Relaxed structures from a DFT study of C on Al's site in Al2O3 (R-3c)

They can include metastable forms and reference structures, such as a clean host or a free molecule. Learned potentials proposed many of the starting structures, and made any amorphous part.

A periodic cell (Al31CO48, charge +1), relaxed in r2SCAN:
80
Lattice="-4.7595 -8.2436 0 -9.5189 0 0 -4.7595 -2.7479 -8.6638" pbc="T T T"
Al -9.58 -8.21 -8.466
Al -7.135 -4.197 -8.466
Al -11.837 -4.085 -8.465
Al -14.275 -8.246 -8.383
O -8.853 -9.867 -7.591
O -13.27 -9.644 -7.576
O -15.988 -8.415 -7.575
O -11.181 -8.369 -7.575
O -8.809 -6.787 -7.577
O -13.569 -6.675 -7.574
O -10.987 -5.465 -7.578
O -6.198 -5.503 -7.575
O -8.755 -4.24 -7.578
O -13.638 -3.884 -7.591
O -6.059 -2.739 -7.594
C -4.757 -2.747 -7.56
O -11.173 -2.62 -7.575
Al -7.162 -6.903 -6.724
Al -11.911 -6.834 -6.725
Al -9.477 -2.755 -6.725
Al -16.636 -9.702 -6.152
Al -11.832 -9.563 -6.154
Al -14.357 -5.472 -6.151
Al -9.517 -5.497 -6.232
O -14.955 -9.735 -5.416
O -7.893 -8.173 -5.445
O -12.645 -8.091 -5.418
O -15.226 -6.91 -5.416
O -10.456 -6.852 -5.406
O -12.645 -5.567 -5.445
O -7.874 -5.634 -5.406
O -10.22 -4.007 -5.406
O -8.012 -2.752 -5.446
O -10.302 -9.658 -5.292
O -5.519 -4.094 -5.293
O -12.729 -2.735 -5.292
Al -14.275 -8.245 -4.573
Al -9.528 -8.241 -4.55
Al -11.887 -4.117 -4.551
Al -7.134 -4.134 -4.551
Al -4.757 -2.749 -4.249
Al -11.902 -6.86 -4.083
Al -7.143 -6.881 -4.082
Al -9.504 -2.751 -4.082
O -6.216 -8.265 -3.254
O -13.563 -6.971 -3.253
O -8.77 -1.255 -3.254
O -10.98 -8.192 -3.198
O -8.774 -6.982 -3.233
O -11.174 -5.397 -3.233
O -6.45 -5.415 -3.199
O -8.601 -4.112 -3.233
O -3.83 -4.127 -3.215
O -11.119 -2.882 -3.198
O -6.414 -2.864 -3.215
O -4.027 -1.258 -3.215
Al -9.517 -5.497 -2.411
Al -4.783 -5.482 -2.444
Al -7.111 -1.36 -2.443
Al -2.378 -1.405 -2.444
Al -14.276 -8.245 -1.959
Al -9.479 -8.264 -1.931
Al -11.931 -4.146 -1.93
Al -7.141 -4.081 -1.93
O -12.618 -8.329 -1.082
O -10.176 -6.773 -1.063
O -5.514 -6.767 -1.083
O -8.082 -5.432 -1.063
O -10.29 -4.289 -1.063
O -5.502 -4.229 -1.071
O -3.105 -2.654 -1.071
O -10.418 -1.395 -1.083
O -5.668 -1.366 -1.07
O -7.818 -8.356 -1.028
O -12.841 -5.541 -1.026
O -7.892 -2.595 -1.026
Al -11.803 -6.876 -0.304
Al -7.178 -6.791 -0.304
Al -9.569 -2.827 -0.304
Al -4.758 -2.75 -0.239

A periodic cell (Al31CO48, charge -1), relaxed in r2SCAN:
80
Lattice="-4.7595 -8.2436 0 -9.5189 0 0 -4.7595 -2.7479 -8.6638" pbc="T T T"
Al -9.599 -8.165 -8.501
Al -14.29 -8.248 -8.41
Al -11.905 -4.148 -8.416
Al -7.105 -4.106 -8.414
O -8.804 -9.674 -7.588
O -13.4 -9.612 -7.583
O -15.998 -8.412 -7.582
O -11.183 -8.324 -7.597
O -13.566 -6.813 -7.576
O -8.789 -6.78 -7.587
O -10.955 -5.513 -7.584
O -6.229 -5.497 -7.58
O -13.472 -4.402 -7.649
O -8.787 -4.236 -7.586
O -11.211 -2.624 -7.565
O -6.515 -2.562 -7.65
C -4.653 -2.403 -7.016
Al -11.93 -6.867 -6.732
Al -7.128 -6.875 -6.734
Al -9.501 -2.755 -6.732
Al -11.845 -9.649 -6.259
Al -9.522 -5.508 -6.255
Al -14.276 -5.364 -6.271
Al -16.602 -9.668 -6.151
O -14.957 -9.731 -5.398
O -7.876 -8.16 -5.435
O -12.617 -8.139 -5.415
O -15.204 -6.884 -5.429
O -10.436 -6.862 -5.402
O -12.613 -5.61 -5.408
O -7.88 -5.631 -5.412
O -10.232 -4.017 -5.412
O -8.055 -2.762 -5.417
O -10.313 -9.641 -5.314
O -5.513 -4.126 -5.261
O -12.673 -2.706 -5.251
Al -14.256 -8.227 -4.581
Al -9.517 -8.236 -4.55
Al -7.132 -4.137 -4.568
Al -11.877 -4.134 -4.541
Al -4.757 -2.763 -4.272
Al -11.891 -6.874 -4.1
Al -7.127 -6.878 -4.099
Al -9.497 -2.747 -4.08
O -6.212 -8.257 -3.258
O -13.546 -6.981 -3.252
O -8.782 -6.982 -3.259
O -8.596 -4.136 -3.257
O -10.987 -8.216 -3.204
O -11.158 -5.4 -3.233
O -6.438 -5.422 -3.204
O -3.808 -4.132 -3.223
O -11.11 -2.874 -3.189
O -6.406 -2.867 -3.249
O -8.775 -1.254 -3.243
O -4.039 -1.264 -3.241
Al -4.76 -5.491 -2.453
Al -9.505 -5.5 -2.405
Al -7.122 -1.395 -2.418
Al -2.387 -1.391 -2.413
Al -7.132 -4.123 -1.951
Al -9.509 -8.268 -1.947
Al -14.283 -8.248 -1.922
Al -11.901 -4.124 -1.916
O -7.877 -8.36 -1.11
O -12.636 -8.343 -1.062
O -10.217 -6.77 -1.091
O -5.5 -6.742 -1.097
O -8.067 -5.492 -1.091
O -10.258 -4.257 -1.06
O -5.48 -4.209 -1.101
O -7.856 -2.657 -1.128
O -3.104 -2.641 -1.074
O -10.436 -1.372 -1.077
O -5.686 -1.363 -1.066
O -12.824 -5.525 -1.05
Al -11.826 -6.889 -0.296
Al -7.173 -6.869 -0.256
Al -9.493 -2.763 -0.234
Al -4.746 -2.722 -0.241

A periodic cell (Al31CO48, charge -3), relaxed in r2SCAN:
80
Lattice="-4.7595 -8.2436 0 -9.5189 0 0 -4.7595 -2.7479 -8.6638" pbc="T T T"
Al -9.5 -8.279 -8.373
Al -14.272 -8.19 -8.413
Al -11.725 -4.057 -8.396
Al -7.089 -4.06 -8.386
O -14.197 -3.624 -8.119
O -13.417 -9.513 -7.568
O -8.454 -9.476 -7.626
O -15.871 -8.272 -7.595
O -11.158 -8.31 -7.566
O -13.528 -6.707 -7.61
O -8.758 -6.744 -7.574
O -10.907 -5.521 -7.573
O -6.233 -5.493 -7.588
O -8.783 -4.221 -7.571
O -11.053 -2.554 -7.603
O -6.679 -2.548 -7.597
C -13.335 -4.172 -7.34
Al -11.911 -6.854 -6.721
Al -7.113 -6.874 -6.733
Al -9.464 -2.678 -6.729
Al -16.766 -9.68 -6.28
Al -11.774 -9.655 -6.253
Al -9.503 -5.486 -6.257
Al -14.302 -5.389 -6.139
O -15.029 -9.715 -5.394
O -12.622 -8.139 -5.401
O -7.855 -8.116 -5.405
O -15.191 -6.852 -5.393
O -10.42 -6.853 -5.397
O -7.877 -5.603 -5.389
O -10.235 -4.012 -5.412
O -8.083 -2.724 -5.38
O -10.291 -9.644 -5.293
O -12.596 -5.659 -5.341
O -12.742 -2.778 -5.35
O -5.586 -4.089 -5.24
Al -14.28 -8.24 -4.553
Al -9.511 -8.237 -4.566
Al -11.891 -4.13 -4.566
Al -7.177 -4.107 -4.519
Al -4.772 -2.748 -4.301
Al -11.897 -6.877 -4.074
Al -7.134 -6.862 -4.084
Al -9.539 -2.723 -4.097
O -6.226 -8.229 -3.259
O -11.17 -2.875 -3.254
O -4.035 -1.254 -3.261
O -10.971 -8.209 -3.208
O -13.556 -6.98 -3.228
O -8.789 -6.96 -3.25
O -11.154 -5.384 -3.241
O -6.448 -5.406 -3.174
O -8.618 -4.107 -3.236
O -3.845 -4.123 -3.249
O -6.43 -2.848 -3.202
O -8.788 -1.252 -3.234
Al -9.518 -5.488 -2.392
Al -4.762 -5.486 -2.389
Al -7.133 -1.36 -2.395
Al -2.412 -1.37 -2.44
Al -11.918 -4.1 -1.953
Al -9.522 -8.232 -1.937
Al -7.125 -4.094 -1.898
Al -14.263 -8.262 -1.828
O -10.534 -1.448 -1.245
O -12.531 -8.313 -1.13
O -7.896 -8.331 -1.125
O -5.49 -6.761 -1.055
O -10.235 -6.726 -1.099
O -12.81 -5.466 -1.123
O -8.062 -5.465 -1.073
O -10.255 -4.221 -1.102
O -5.481 -4.232 -1.062
O -7.883 -2.612 -1.068
O -3.126 -2.641 -1.093
O -5.637 -1.381 -1.071
Al -9.577 -2.737 -0.269
Al -7.175 -6.863 -0.2
Al -11.884 -6.808 -0.222
Al -4.713 -2.769 -0.223

A periodic cell (Al31CO48, charge -2, atomic moments summing to 0.7 μB), relaxed in r2SCAN:
80
Lattice="-4.7595 -8.2436 0 -9.5189 0 0 -4.7595 -2.7479 -8.6638" pbc="T T T"
Al -11.728 -4.09 -8.468
Al -9.508 -8.262 -8.387
Al -14.266 -8.218 -8.415
Al -7.15 -4.081 -8.397
O -14.063 -3.247 -7.866
O -13.42 -9.538 -7.567
O -8.435 -9.401 -7.607
O -15.854 -8.271 -7.591
O -11.164 -8.327 -7.573
O -13.544 -6.688 -7.6
O -8.768 -6.726 -7.583
O -10.946 -5.51 -7.583
O -6.191 -5.464 -7.584
O -8.816 -4.227 -7.579
O -11.107 -2.597 -7.604
O -6.696 -2.595 -7.599
C -13.388 -4.08 -7.33
Al -11.907 -6.87 -6.727
Al -7.126 -6.878 -6.735
Al -9.49 -2.692 -6.729
Al -16.759 -9.664 -6.265
Al -11.779 -9.678 -6.256
Al -9.511 -5.485 -6.258
Al -14.325 -5.448 -6.134
O -15.033 -9.724 -5.402
O -12.624 -8.14 -5.415
O -7.854 -8.113 -5.395
O -15.202 -6.875 -5.391
O -10.432 -6.854 -5.409
O -12.617 -5.639 -5.377
O -7.872 -5.604 -5.402
O -10.24 -4.017 -5.407
O -8.086 -2.736 -5.381
O -10.289 -9.658 -5.3
O -5.559 -4.109 -5.252
O -12.73 -2.779 -5.349
Al -14.275 -8.257 -4.575
Al -9.515 -8.244 -4.574
Al -11.889 -4.129 -4.562
Al -7.165 -4.115 -4.533
Al -4.764 -2.751 -4.298
Al -11.901 -6.877 -4.089
Al -7.137 -6.875 -4.08
Al -9.531 -2.738 -4.099
O -8.792 -6.966 -3.252
O -11.161 -5.385 -3.257
O -4.027 -1.26 -3.261
O -10.975 -8.21 -3.218
O -6.21 -8.243 -3.239
O -13.556 -6.977 -3.243
O -6.445 -5.416 -3.179
O -8.614 -4.117 -3.23
O -3.836 -4.116 -3.249
O -11.147 -2.86 -3.217
O -6.434 -2.86 -3.211
O -8.791 -1.258 -3.242
Al -9.523 -5.503 -2.401
Al -4.76 -5.479 -2.397
Al -7.133 -1.361 -2.432
Al -2.397 -1.369 -2.416
Al -9.514 -8.24 -1.95
Al -11.92 -4.109 -1.959
Al -14.264 -8.235 -1.893
Al -7.128 -4.11 -1.91
O -12.561 -8.333 -1.12
O -7.886 -8.345 -1.129
O -5.482 -6.764 -1.056
O -10.24 -6.747 -1.099
O -12.811 -5.468 -1.133
O -8.065 -5.473 -1.065
O -10.263 -4.25 -1.111
O -5.484 -4.23 -1.065
O -3.096 -2.633 -1.076
O -10.449 -1.397 -1.109
O -5.64 -1.393 -1.098
O -7.889 -2.611 -1.048
Al -9.577 -2.814 -0.297
Al -7.165 -6.877 -0.203
Al -11.888 -6.805 -0.222
Al -4.718 -2.77 -0.234

A periodic cell (Al31CO48, charge -5), relaxed in r2SCAN:
80
Lattice="-4.7595 -8.2436 0 -9.5189 0 0 -4.7595 -2.7479 -8.6638" pbc="T T T"
Al -14.262 -2.769 -8.65
Al -14.254 -8.275 -8.467
Al -9.581 -8.212 -8.378
Al -7.168 -4.167 -8.444
Al -11.839 -4.132 -8.423
O -11.412 -8.257 -7.764
O -13.542 -4.336 -7.712
O -6.449 -2.638 -7.721
O -13.375 -9.658 -7.648
C -8.59 -9.734 -7.561
O -15.826 -8.317 -7.64
O -13.583 -6.779 -7.636
O -8.728 -6.699 -7.628
O -10.957 -5.53 -7.598
O -6.238 -5.509 -7.579
O -8.785 -4.25 -7.606
O -11.052 -2.724 -7.566
Al -11.976 -6.888 -6.764
O -9.52 -8.917 -6.736
Al -7.063 -6.931 -6.737
Al -9.453 -2.747 -6.744
Al -16.671 -9.811 -6.264
Al -11.708 -9.679 -6.293
Al -9.497 -5.529 -6.286
Al -14.295 -5.382 -6.277
O -12.606 -8.153 -5.474
O -12.596 -5.591 -5.515
O -8.031 -2.833 -5.511
O -14.974 -9.777 -5.444
O -7.716 -8.138 -5.435
O -15.148 -6.853 -5.449
O -10.428 -6.901 -5.444
O -7.867 -5.637 -5.421
O -10.224 -4.063 -5.416
O -5.518 -4.118 -5.295
O -12.72 -2.773 -5.226
O -10.557 -9.795 -4.964
Al -9.436 -8.417 -4.923
Al -11.894 -4.171 -4.572
Al -7.124 -4.148 -4.557
Al -14.248 -8.26 -4.426
Al -4.765 -2.813 -4.189
Al -11.858 -6.939 -4.121
Al -7.122 -6.913 -4.116
Al -9.498 -2.77 -4.136
O -6.25 -8.262 -3.359
O -13.481 -6.924 -3.404
O -8.719 -1.371 -3.389
O -8.796 -6.991 -3.299
O -11.139 -5.396 -3.318
O -8.602 -4.169 -3.299
O -3.996 -1.273 -3.276
O -6.415 -5.467 -3.199
O -3.828 -4.165 -3.239
O -6.423 -2.963 -3.159
O -11.099 -2.865 -3.196
O -11.062 -8.199 -3.111
Al -9.521 -5.534 -2.457
Al -4.715 -5.673 -2.405
Al -7.239 -1.366 -2.416
Al -2.281 -1.297 -2.438
Al -9.546 -8.281 -2.058
Al -11.909 -4.102 -1.983
Al -7.096 -4.159 -1.944
O -12.769 -5.476 -1.197
O -8.105 -5.508 -1.162
O -7.897 -8.363 -1.147
O -10.243 -6.765 -1.11
O -5.463 -4.256 -1.069
O -10.252 -4.244 -1.138
O -7.867 -2.698 -1.115
O -3.096 -2.635 -1.105
O -5.662 -1.413 -1.098
O -5.522 -6.768 -1.021
O -10.44 -1.381 -0.968
O -12.613 -8.396 -0.947
Al -7.208 -6.869 -0.294
Al -9.501 -2.818 -0.264
Al -4.741 -2.763 -0.278
Al -11.919 -6.775 -0.211

A periodic cell (Al31CO48, charge -4, atomic moments summing to 0.6 μB), relaxed in r2SCAN:
80
Lattice="-4.7595 -8.2436 0 -9.5189 0 0 -4.7595 -2.7479 -8.6638" pbc="T T T"
Al -14.264 -8.263 -8.45
Al -9.658 -8.128 -8.444
Al -11.843 -4.155 -8.435
Al -7.163 -4.163 -8.439
O -11.412 -8.26 -7.722
O -13.545 -4.297 -7.726
O -6.434 -2.627 -7.734
O -13.38 -9.653 -7.628
O -15.863 -8.346 -7.627
O -13.59 -6.764 -7.623
O -8.745 -6.682 -7.637
O -10.963 -5.527 -7.597
O -6.237 -5.509 -7.58
O -8.785 -4.242 -7.607
O -11.046 -2.729 -7.59
C -8.546 -9.812 -7.51
O -9.394 -8.919 -6.902
Al -11.98 -6.877 -6.747
Al -7.081 -6.922 -6.733
Al -9.462 -2.761 -6.739
Al -11.783 -9.673 -6.287
Al -9.501 -5.526 -6.287
Al -14.296 -5.383 -6.277
Al -16.625 -9.779 -6.204
O -12.621 -8.149 -5.457
O -10.428 -6.904 -5.454
O -12.599 -5.588 -5.501
O -8.029 -2.83 -5.508
O -14.962 -9.78 -5.432
O -7.748 -8.142 -5.42
O -15.158 -6.861 -5.443
O -7.868 -5.637 -5.423
O -10.223 -4.064 -5.412
O -5.512 -4.121 -5.296
O -12.709 -2.777 -5.234
O -10.476 -9.765 -5.104
Al -9.455 -8.354 -4.782
Al -11.888 -4.169 -4.552
Al -7.122 -4.149 -4.571
Al -14.249 -8.259 -4.408
Al -4.762 -2.802 -4.221
Al -11.869 -6.932 -4.124
Al -7.113 -6.912 -4.117
Al -9.498 -2.777 -4.124
O -13.476 -6.931 -3.377
O -8.722 -1.372 -3.386
O -6.254 -8.265 -3.35
O -8.801 -7.001 -3.308
O -11.151 -5.411 -3.288
O -8.598 -4.174 -3.293
O -4.003 -1.281 -3.272
O -11.021 -8.221 -3.168
O -6.417 -5.464 -3.195
O -3.827 -4.176 -3.218
O -11.102 -2.884 -3.19
O -6.424 -2.931 -3.203
Al -4.721 -5.664 -2.421
Al -9.519 -5.538 -2.45
Al -7.234 -1.367 -2.432
Al -2.283 -1.315 -2.439
Al -9.534 -8.293 -2.037
Al -7.112 -4.144 -1.969
Al -11.924 -4.126 -1.949
O -8.102 -5.508 -1.151
O -7.894 -8.362 -1.144
O -10.233 -6.781 -1.113
O -12.811 -5.508 -1.088
O -10.262 -4.262 -1.117
O -5.485 -4.22 -1.091
O -7.869 -2.698 -1.118
O -3.096 -2.636 -1.101
O -5.667 -1.409 -1.108
O -12.602 -8.41 -0.989
O -5.508 -6.744 -0.99
O -10.442 -1.386 -0.986
Al -7.219 -6.87 -0.281
Al -9.507 -2.817 -0.266
Al -4.738 -2.735 -0.279
Al -11.853 -6.869 -0.211
Al -9.513 -0.025 -0.078

A periodic cell (Al31CO48, atomic moments summing to 0.7 μB), relaxed in r2SCAN:
80
Lattice="-4.7595 -8.2436 0 -9.5189 0 0 -4.7595 -2.7479 -8.6638" pbc="T T T"
Al -9.554 -8.228 -8.456
Al -7.132 -4.163 -8.455
Al -11.864 -4.099 -8.454
Al -14.275 -8.244 -8.394
C -4.757 -2.746 -7.819
O -8.782 -9.827 -7.609
O -13.282 -9.644 -7.579
O -15.984 -8.406 -7.579
O -11.168 -8.362 -7.578
O -8.799 -6.783 -7.576
O -13.562 -6.683 -7.578
O -10.99 -5.475 -7.575
O -6.209 -5.496 -7.578
O -8.761 -4.231 -7.575
O -13.633 -3.975 -7.609
O -6.14 -2.692 -7.608
O -11.173 -2.632 -7.578
Al -11.913 -6.852 -6.718
Al -7.146 -6.896 -6.718
Al -9.49 -2.745 -6.719
Al -16.696 -9.713 -6.183
Al -11.794 -9.609 -6.186
Al -9.517 -5.497 -6.239
Al -14.336 -5.413 -6.185
O -14.983 -9.736 -5.421
O -7.885 -8.162 -5.432
O -12.632 -8.114 -5.422
O -15.212 -6.887 -5.422
O -10.449 -6.85 -5.404
O -12.639 -5.58 -5.43
O -7.878 -5.63 -5.403
O -10.223 -4.013 -5.403
O -8.026 -2.752 -5.431
O -10.292 -9.651 -5.279
O -5.532 -4.092 -5.279
O -12.725 -2.749 -5.279
Al -14.276 -8.245 -4.582
Al -9.524 -8.238 -4.545
Al -11.887 -4.121 -4.544
Al -7.14 -4.133 -4.545
Al -4.757 -2.749 -4.264
Al -11.899 -6.866 -4.086
Al -7.139 -6.876 -4.086
Al -9.51 -2.748 -4.086
O -6.217 -8.259 -3.257
O -13.557 -6.973 -3.257
O -8.775 -1.257 -3.257
O -10.976 -8.198 -3.2
O -8.776 -6.978 -3.232
O -11.169 -5.396 -3.232
O -6.448 -5.41 -3.201
O -8.604 -4.116 -3.232
O -3.827 -4.133 -3.215
O -11.125 -2.882 -3.2
O -6.42 -2.863 -3.215
O -4.024 -1.251 -3.215
Al -9.516 -5.498 -2.401
Al -4.778 -5.484 -2.437
Al -7.115 -1.364 -2.436
Al -2.378 -1.4 -2.436
Al -9.491 -8.261 -1.925
Al -14.276 -8.244 -1.939
Al -11.922 -4.136 -1.924
Al -7.136 -4.093 -1.925
O -12.6 -8.341 -1.106
O -10.201 -6.769 -1.062
O -5.514 -6.747 -1.107
O -8.074 -5.454 -1.061
O -10.275 -4.27 -1.061
O -5.494 -4.229 -1.067
O -3.109 -2.649 -1.067
O -10.437 -1.405 -1.106
O -5.669 -1.371 -1.067
O -7.834 -8.353 -1.044
O -12.83 -5.527 -1.044
O -7.886 -2.613 -1.044
Al -11.838 -6.881 -0.278
Al -7.157 -6.817 -0.278
Al -9.554 -2.793 -0.277
Al -4.758 -2.749 -0.236

A periodic cell (Al31CO48, atomic moments summing to 0.7 μB), relaxed in r2SCAN:
80
Lattice="-4.7595 -8.2436 0 -9.5189 0 0 -4.7595 -2.7479 -8.6638" pbc="T T T"
Al -9.554 -8.237 -8.459
Al -7.125 -4.16 -8.458
Al -11.87 -4.094 -8.459
Al -14.275 -8.245 -8.399
O -8.76 -9.818 -7.631
O -13.284 -9.644 -7.581
O -15.981 -8.404 -7.581
O -11.167 -8.362 -7.576
O -8.801 -6.784 -7.576
O -13.562 -6.684 -7.581
O -10.99 -5.473 -7.576
O -6.208 -5.494 -7.576
O -8.758 -4.231 -7.576
O -13.638 -3.988 -7.63
O -6.153 -2.678 -7.63
O -11.174 -2.632 -7.577
C -4.757 -2.748 -7.397
Al -7.149 -6.897 -6.722
Al -11.912 -6.848 -6.722
Al -9.488 -2.748 -6.722
Al -16.688 -9.705 -6.188
Al -11.807 -9.603 -6.189
Al -9.517 -5.497 -6.241
Al -14.335 -5.427 -6.188
O -14.98 -9.737 -5.425
O -7.887 -8.162 -5.433
O -12.635 -8.111 -5.425
O -15.214 -6.892 -5.425
O -10.451 -6.85 -5.404
O -12.638 -5.581 -5.431
O -7.877 -5.632 -5.404
O -10.222 -4.013 -5.404
O -8.026 -2.753 -5.432
O -10.304 -9.651 -5.274
O -5.528 -4.104 -5.275
O -12.719 -2.74 -5.274
Al -14.276 -8.246 -4.589
Al -9.525 -8.238 -4.543
Al -11.886 -4.12 -4.542
Al -7.14 -4.135 -4.543
Al -4.757 -2.75 -4.268
Al -11.898 -6.865 -4.088
Al -7.141 -6.875 -4.088
Al -9.51 -2.75 -4.088
O -6.217 -8.26 -3.261
O -13.558 -6.972 -3.261
O -8.774 -1.256 -3.261
O -10.98 -8.196 -3.198
O -8.778 -6.977 -3.234
O -11.169 -5.393 -3.234
O -6.448 -5.413 -3.198
O -8.603 -4.117 -3.234
O -3.823 -4.131 -3.214
O -11.121 -2.878 -3.197
O -6.421 -2.867 -3.215
O -4.028 -1.247 -3.215
Al -9.516 -5.498 -2.4
Al -4.775 -5.484 -2.433
Al -7.116 -1.366 -2.434
Al -2.38 -1.398 -2.434
Al -14.276 -8.245 -1.961
Al -9.494 -8.259 -1.925
Al -11.92 -4.135 -1.924
Al -7.136 -4.096 -1.925
O -12.617 -8.346 -1.101
O -10.207 -6.768 -1.062
O -5.501 -6.761 -1.101
O -8.072 -5.46 -1.062
O -10.27 -4.268 -1.061
O -5.492 -4.233 -1.066
O -3.107 -2.646 -1.066
O -10.432 -1.388 -1.101
O -5.673 -1.372 -1.066
O -7.835 -8.353 -1.047
O -12.829 -5.526 -1.047
O -7.885 -2.615 -1.047
Al -11.849 -6.887 -0.277
Al -7.147 -6.823 -0.277
Al -9.554 -2.783 -0.277
Al -4.757 -2.75 -0.231

A periodic cell (Al31CO48, charge -1), relaxed in r2SCAN:
80
Lattice="-4.7595 -8.2436 0 -9.5189 0 0 -4.7595 -2.7479 -8.6638" pbc="T T T"
Al -11.798 -4.095 -8.502
Al -9.528 -8.29 -8.43
Al -14.283 -8.224 -8.416
Al -7.154 -4.099 -8.427
O -8.514 -9.68 -7.66
O -6.609 -2.607 -7.666
O -13.404 -9.567 -7.583
O -15.932 -8.34 -7.591
O -11.161 -8.343 -7.587
O -8.792 -6.778 -7.592
O -13.565 -6.661 -7.591
O -10.991 -5.49 -7.596
O -6.185 -5.46 -7.576
O -8.81 -4.253 -7.59
O -13.472 -3.971 -7.613
O -11.121 -2.637 -7.609
C -4.48 -2.897 -7.058
Al -11.909 -6.874 -6.741
Al -7.149 -6.876 -6.738
Al -9.489 -2.727 -6.742
Al -11.784 -9.685 -6.279
Al -9.528 -5.489 -6.26
Al -16.678 -9.649 -6.25
Al -14.342 -5.481 -6.17
O -15.004 -9.733 -5.42
O -12.635 -8.119 -5.44
O -7.883 -8.138 -5.434
O -15.22 -6.903 -5.418
O -10.453 -6.846 -5.418
O -12.641 -5.582 -5.442
O -7.879 -5.622 -5.42
O -10.24 -4.017 -5.41
O -8.067 -2.76 -5.416
O -10.34 -9.642 -5.263
O -12.695 -2.726 -5.314
O -5.528 -4.159 -5.243
Al -14.269 -8.261 -4.594
Al -9.533 -8.24 -4.572
Al -11.888 -4.125 -4.553
Al -7.156 -4.135 -4.545
Al -4.774 -2.744 -4.298
Al -11.908 -6.872 -4.108
Al -7.145 -6.887 -4.09
Al -9.52 -2.749 -4.106
O -6.216 -8.26 -3.258
O -13.562 -6.973 -3.269
O -8.797 -6.975 -3.268
O -11.173 -5.39 -3.259
O -8.788 -1.26 -3.263
O -4.039 -1.262 -3.259
O -10.992 -8.196 -3.211
O -6.457 -5.43 -3.192
O -8.617 -4.125 -3.24
O -3.829 -4.116 -3.242
O -11.134 -2.864 -3.208
O -6.435 -2.878 -3.228
Al -7.129 -1.374 -2.461
Al -9.524 -5.507 -2.412
Al -4.773 -5.479 -2.427
Al -2.405 -1.38 -2.429
Al -9.521 -8.254 -1.962
Al -14.278 -8.239 -1.937
Al -11.924 -4.123 -1.947
Al -7.139 -4.116 -1.923
O -12.598 -8.353 -1.124
O -7.892 -8.358 -1.139
O -10.235 -6.757 -1.102
O -5.49 -6.767 -1.085
O -12.821 -5.502 -1.095
O -8.077 -5.472 -1.068
O -10.274 -4.256 -1.088
O -5.49 -4.241 -1.082
O -7.89 -2.619 -1.058
O -3.096 -2.643 -1.073
O -10.425 -1.371 -1.075
O -5.662 -1.395 -1.107
Al -11.866 -6.866 -0.275
Al -9.567 -2.788 -0.3
Al -7.174 -6.882 -0.246
Al -4.743 -2.775 -0.249

A periodic cell (Al31CO48, charge -1), relaxed in r2SCAN:
80
Lattice="-4.7595 -8.2436 0 -9.5189 0 0 -4.7595 -2.7479 -8.6638" pbc="T T T"
Al -7.158 -4.205 -8.487
Al -14.243 -8.24 -8.41
Al -9.484 -8.238 -8.424
Al -11.916 -4.074 -8.439
O -8.455 -9.447 -7.667
O -13.705 -4.185 -7.657
O -13.257 -9.647 -7.586
O -11.143 -8.393 -7.575
O -15.843 -8.328 -7.58
O -13.532 -6.722 -7.587
O -8.797 -6.723 -7.585
O -10.998 -5.471 -7.587
O -6.239 -5.537 -7.603
O -8.776 -4.219 -7.59
O -6.21 -2.844 -7.606
O -11.158 -2.643 -7.58
C -4.956 -2.973 -7.083
Al -11.891 -6.858 -6.732
Al -7.136 -6.907 -6.738
Al -9.508 -2.73 -6.733
Al -16.774 -9.681 -6.274
Al -9.503 -5.483 -6.254
Al -11.82 -9.591 -6.184
Al -14.309 -5.474 -6.225
O -14.984 -9.729 -5.436
O -12.635 -8.102 -5.424
O -7.872 -8.119 -5.413
O -15.201 -6.877 -5.413
O -10.442 -6.845 -5.417
O -12.626 -5.585 -5.436
O -7.871 -5.611 -5.403
O -10.215 -4.009 -5.41
O -8.023 -2.748 -5.435
O -5.525 -4.137 -5.296
O -10.342 -9.618 -5.232
O -12.68 -2.708 -5.249
Al -14.286 -8.246 -4.594
Al -11.88 -4.11 -4.562
Al -9.516 -8.218 -4.54
Al -7.141 -4.128 -4.543
Al -4.74 -2.736 -4.302
Al -11.903 -6.853 -4.09
Al -7.132 -6.865 -4.098
Al -9.508 -2.735 -4.103
O -6.21 -8.244 -3.259
O -13.555 -6.969 -3.259
O -11.155 -5.376 -3.265
O -3.827 -4.11 -3.252
O -8.769 -1.248 -3.265
O -10.986 -8.172 -3.186
O -8.775 -6.956 -3.235
O -6.43 -5.408 -3.198
O -8.595 -4.11 -3.246
O -11.111 -2.866 -3.203
O -6.409 -2.864 -3.23
O -4.029 -1.225 -3.221
Al -2.379 -1.379 -2.455
Al -9.519 -5.483 -2.406
Al -4.747 -5.466 -2.426
Al -7.111 -1.361 -2.427
Al -11.903 -4.105 -1.958
Al -14.269 -8.238 -1.937
Al -9.505 -8.24 -1.919
Al -7.123 -4.089 -1.934
O -12.626 -8.341 -1.082
O -7.837 -8.339 -1.056
O -10.211 -6.751 -1.063
O -5.484 -6.767 -1.074
O -12.803 -5.465 -1.139
O -8.056 -5.456 -1.074
O -10.246 -4.244 -1.099
O -5.493 -4.234 -1.066
O -7.877 -2.618 -1.07
O -3.128 -2.635 -1.097
O -10.447 -1.396 -1.129
O -5.68 -1.362 -1.078
Al -7.135 -6.813 -0.289
Al -9.548 -2.773 -0.279
Al -11.882 -6.817 -0.242
Al -4.782 -2.742 -0.243
